Crystal record: ScGe2SbSe2S3 (Cm)

This crystal was derived from ScGe2SbTe5 (Cm; itself made from Ge2Sb2Te5 by substitution) by replacing Te by Se, then replacing 60% of the Se by S in an ordered pattern.

How was it computed?
The geometry is from HSE06 (our DFT code, 420 eV cutoff) under symmetry constraints. Values from r2SCAN (our DFT code) and the hybrid HSE12+SOC (our DFT code) follow a separate relaxation.

Computing times, on virtual CPUs of a shared AMD EPYC server
Method | k-points | One run
HSE06 (our DFT code) | 3×3×2 | 97 s on 1 CPU
r2SCAN (our DFT code) | 5×5×4 | 91 s on 1 CPU
r2SCAN+rVV10 (our DFT code) | 5×5×4 | 43 s on 1 CPU
HSE12+SOC (our DFT code) | 3×3×2 | 2.5 min on 6 CPUs
RPA@r2SCAN (VASP) | n/a | not given
One run is the wall time to compute the 9-atom cell from scratch, at fixed geometry with those k-points, plus any analysis of its bands, orbitals and charges, which differs between methods. Semilocal runs correct the energies, forces and stresses of HSE06 (our DFT code) and HSE12+SOC (our DFT code) for a coarse k-mesh, and a single run's time leaves them out. The RPA's time for a cell covers about twenty starts of its program, on the primitive cell and several k-meshes, which count as one run.

The formation energy's elemental references include the S8 molecule. HSE12 is a refit of the screened hybrid HSE06, with more exact exchange. The HSE06 k-mesh is coarse, which can put its gap about 0.05 eV off.

Where are the atoms?
data_ScGe2SbSe2S3
_symmetry_space_group_name_H-M 'Cm'
_symmetry_Int_Tables_number 8
_cell_length_a 12.501
_cell_length_b 5.508
_cell_length_c 8.787
_cell_angle_alpha 90
_cell_angle_beta 132.99
_cell_angle_gamma 90
loop_
_atom_site_label
_atom_site_fract_x
_atom_site_fract_y
_atom_site_fract_z
Sc1 0.7014 0 0.5959
Ge1 0.4692 0 0.9899
Ge2 0.0631 0 0.778
Sb1 0.3313 0 0.4039
S1 0.8166 0 0.4376
S2 0.4415 0 0.2441
Se1 0.9768 0 0.9735
S3 0.5803 0 0.7518
Se2 0.2198 0 0.6253

What does the calculation predict?
Property | Method and value
Band gap (eV) | HSE06 gives 1.24, r2SCAN gives 0.98, HSE12+SOC gives 1.36
Formation energy (eV/atom) | HSE06 gives −0.683, r2SCAN gives −0.710
Volume per atom (Å³) | HSE06 gives 24.59, r2SCAN gives 24.46, HSE12+SOC gives 24.72
Harmonic-mean electron mass (m_e) | r2SCAN gives 0.387, HSE12+SOC gives 0.391

In HSE06 the gap is indirect. Local-orbital PBEsol in the program SIESTA disagrees on the harmonic-mean electron mass, giving 0.181 m_e.

What is known of its stability?
At 0 K, HSE06 finds it unstable, with imaginary vibration at the zone centre (down to 94i cm⁻¹). The RPA's numerical error is about 5 meV per atom in a crystal with a clear gap and 15 in one without, or at times three times that, so it doesn't resolve smaller differences. In RPA@r2SCAN (VASP), at the HSE06 geometry, this crystal's formation energy from the elements is −0.695 eV/atom.